MgZnSc3AlO8 (R3m)

This crystal was built from MgZnAl4O8 (F-43m; itself made from ZnAl2O4 by substitution) by replacing 75% of the Al by Sc in an ordered pattern.

PBEsol: plane-wave DFT (VASP), gave the structure
SevenNet-l3i5: machine-learned potential, relaxed for itself

Computing times, on virtual CPUs of a shared server
Method | k-points | One run
PBEsol (VASP) | 6×6×6 | 5.3 min on 1 CPU
SevenNet-l3i5 | n/a | 1.1 s on 1 CPU
One run is the wall time to compute the 14-atom cell from scratch, at fixed geometry with those k-points, plus any analysis of its bands, orbitals and charges, which differs between methods.

The crystal is trigonal (R3m). Its primitive cell in POSCAR format:
MgZnSc3AlO8
1.0
-3.0541 2.9665 4.2572
3.0541 2.9665 4.2572
0 6.0206 -0.062
O Mg Sc Al Zn
8 1 3 1 1
Direct
0.8841 0.8841 0.8841
0.9067 0.3547 0.3547
0.3547 0.9067 0.3547
0.3547 0.3547 0.9067
0.8955 0.3435 0.8955
0.8955 0.8955 0.3435
0.3654 0.3654 0.3654
0.3435 0.8955 0.8955
0.499 0.499 0.499
0.1253 0.6238 0.1253
0.1253 0.1253 0.6238
0.6238 0.1253 0.1253
0.126 0.126 0.126
0.7505 0.7505 0.7505

Mg has 4 O at 1.96 to 2.03 Å; Sc has 6 O at 2.06 to 2.11 Å; Al has 6 O at 1.96 to 1.98 Å.

Property | PBEsol | SevenNet-l3i5
Band gap (eV) | 3.77 | n/a
Formation energy (eV/atom) | −3.087 | −2.985
Volume per atom (Å³) | 11.26 | 11.61
Bulk modulus (GPa) | n/a | 149
Harmonic-mean electron mass (m_e) | 0.412 | n/a
Harmonic-mean hole mass (m_e) | 1.04 | n/a

In PBEsol the gap is direct; the valence edge is mainly O p.

At 0 K, SevenNet-l3i5 finds no imaginary vibration at the zone centre. Its PBEsol energy of mixing from MgZnAl4O8 and MgZnSc4O8 in the F-43m structure is +37 meV/atom.